Relaxed structures: SmAuBi2

Films of SmAuBi2 with (100) faces were cut to different thicknesses. Each has the bulk's composition, and bare surfaces. The in-plane lattice was held at the bulk's, and all atoms relaxed.

SmAuBi2 (P4/nmm), spin-polarized, relaxed in PBEsol (VASP):
{"group": "P4/nmm", "origin": 2, "cell": {"a": 4.646, "c": 9.661}, "sites": [["Au", "2a", 0.25, 0.75, 0], ["Bi", "2b", 0.25, 0.75, 0.5], ["Bi", "2c", 0.25, 0.25, 0.1895], ["Sm", "2c", 0.25, 0.25, 0.7682]]}

The (100) surface of SmAuBi2 (P4/nmm), 4.6 Å film, spin-polarized, relaxed in PBEsol (VASP):
8
Lattice="4.6457 0 0 0 9.6605 0 0 0 15.3228" pbc="T T F"
Bi 0 9.55 5.893
Sm 2.323 2.115 6.681
Bi 2.323 5.421 6.766
Au 2.323 8.309 6.848
Au 0 1.351 8.475
Bi 0 4.24 8.557
Sm 0 7.546 8.642
Bi 2.323 0.111 9.43
